Relaxed structures: MgSiP2

Superlattices of MgSiP2 and MgSiAs2 were built with (001) interfaces. Each has n planes of P and then n of As, and n was varied. Each stands free: its atoms and lattice relaxed, so the two kinds of layer share one in-plane lattice. The two pure crystals are given unstrained, in the same structure.

MgSiP2 (I-42d), relaxed in r2SCAN+D4 (VASP):
{"group": "I-42d", "cell": {"a": 5.7, "c": 10.133}, "sites": [["Mg", "4a", 0, 0, 0], ["P", "8d", 0.2077, 0.75, 0.625], ["Si", "4b", 0, 0, 0.5]]}

MgSiP2 (I-42d), relaxed in SCAN+rVV10 (VASP):
{"group": "I-42d", "cell": {"a": 5.7, "c": 10.149}, "sites": [["Mg", "4a", 0, 0, 0], ["P", "8d", 0.2074, 0.75, 0.625], ["Si", "4b", 0, 0, 0.5]]}

MgSiAsP (I212121), 1 + 1 superlattice, relaxed in HSE06 (VASP):
{"group": "I2_12_12_1", "cell": {"a": 5.769, "b": 5.846, "c": 10.42}, "sites": [["As", "4a", 0.2158, 0, 0.75], ["Mg", "4c", 0, 0.25, 0.3828], ["P", "4b", 0.25, 0.4543, 0], ["Si", "4c", 0, 0.25, 0.8792]]}

MgSiAsP (I212121), 1 + 1 superlattice, relaxed in PBEsol (VASP):
{"group": "I2_12_12_1", "cell": {"a": 5.787, "b": 5.874, "c": 10.345}, "sites": [["As", "4a", 0.2174, 0, 0.75], ["Mg", "4c", 0, 0.25, 0.3842], ["P", "4b", 0.25, 0.4543, 0], ["Si", "4c", 0, 0.25, 0.8791]]}

MgSiAsP (I212121), 1 + 1 superlattice, relaxed in r2SCAN (VASP):
{"group": "I2_12_12_1", "cell": {"a": 5.771, "b": 5.847, "c": 10.44}, "sites": [["As", "4a", 0.2166, 0, 0.75], ["Mg", "4c", 0, 0.25, 0.3828], ["P", "4b", 0.25, 0.4548, 0], ["Si", "4c", 0, 0.25, 0.8792]]}

MgSiAsP (I212121), 1 + 1 superlattice, relaxed in r2SCAN+D4 (VASP):
{"group": "I2_12_12_1", "cell": {"a": 5.756, "b": 5.832, "c": 10.387}, "sites": [["As", "4a", 0.2171, 0.5, 0.25], ["Mg", "4c", 0, 0.25, 0.617], ["P", "4b", 0.25, 0.0448, 0], ["Si", "4c", 0, 0.25, 0.1208]]}

MgSiAsP (I212121), 1 + 1 superlattice, relaxed in SCAN+rVV10 (VASP):
{"group": "I2_12_12_1", "cell": {"a": 5.755, "b": 5.835, "c": 10.398}, "sites": [["As", "4a", 0.2175, 0.5, 0.25], ["Mg", "4c", 0, 0.25, 0.6165], ["P", "4b", 0.25, 0.0454, 0], ["Si", "4c", 0, 0.25, 0.121]]}

MgSiAsP (P-4), 2 + 2 superlattice, relaxed in PBEsol (VASP):
{"group": "P-4", "cell": {"a": 5.843, "c": 10.291}, "sites": [["As", "4h", 0.2186, 0.7538, 0.6323], ["Mg", "1a", 0, 0, 0], ["Mg", "1d", 0.5, 0.5, 0.5], ["Mg", "2g", 0, 0.5, 0.2288], ["P", "4h", 0.2464, 0.2972, 0.8823], ["Si", "1b", 0, 0, 0.5], ["Si", "1c", 0.5, 0.5, 0], ["Si", "2g", 0, 0.5, 0.759]]}

MgSiAsP (P-4), 2 + 2 superlattice, relaxed in r2SCAN (VASP):
{"group": "P-4", "cell": {"a": 5.816, "c": 10.412}, "sites": [["As", "4h", 0.2173, 0.7524, 0.6314], ["Mg", "1a", 0, 0, 0], ["Mg", "1d", 0.5, 0.5, 0.5], ["Mg", "2g", 0, 0.5, 0.233], ["P", "4h", 0.2477, 0.2961, 0.8814], ["Si", "1b", 0, 0, 0.5], ["Si", "1c", 0.5, 0.5, 0], ["Si", "2g", 0, 0.5, 0.7593]]}

MgSiAsP (P-4), 2 + 2 superlattice, relaxed in r2SCAN+D4 (VASP):
{"group": "P-4", "cell": {"a": 5.801, "c": 10.357}, "sites": [["As", "4h", 0.2178, 0.7527, 0.6315], ["Mg", "1a", 0, 0, 0], ["Mg", "1d", 0.5, 0.5, 0.5], ["Mg", "2g", 0, 0.5, 0.2325], ["P", "4h", 0.2475, 0.2958, 0.8815], ["Si", "1b", 0, 0, 0.5], ["Si", "1c", 0.5, 0.5, 0], ["Si", "2g", 0, 0.5, 0.7592]]}

MgSiAsP (P-4), 2 + 2 superlattice, relaxed in SCAN+rVV10 (VASP):
{"group": "P-4", "cell": {"a": 5.806, "c": 10.353}, "sites": [["As", "4h", 0.2182, 0.753, 0.6316], ["Mg", "1a", 0, 0, 0], ["Mg", "1d", 0.5, 0.5, 0.5], ["Mg", "2g", 0, 0.5, 0.231], ["P", "4h", 0.2465, 0.2969, 0.8821], ["Si", "1b", 0, 0, 0.5], ["Si", "1c", 0.5, 0.5, 0], ["Si", "2g", 0, 0.5, 0.7589]]}

MgSiAs2 (I-42d), relaxed in HSE06 (VASP):
{"group": "I-42d", "cell": {"a": 5.909, "c": 10.686}, "sites": [["As", "8d", 0.213, 0.75, 0.625], ["Mg", "4a", 0, 0, 0], ["Si", "4b", 0, 0, 0.5]]}

MgSiAs2 (I-42d), relaxed in r2SCAN+D4 (VASP):
{"group": "I-42d", "cell": {"a": 5.895, "c": 10.646}, "sites": [["As", "8d", 0.2142, 0.75, 0.625], ["Mg", "4a", 0, 0, 0], ["Si", "4b", 0, 0, 0.5]]}

MgSiAs2 (I-42d), relaxed in SCAN+rVV10 (VASP):
{"group": "I-42d", "cell": {"a": 5.897, "c": 10.656}, "sites": [["As", "8d", 0.2142, 0.75, 0.625], ["Mg", "4a", 0, 0, 0], ["Si", "4b", 0, 0, 0.5]]}
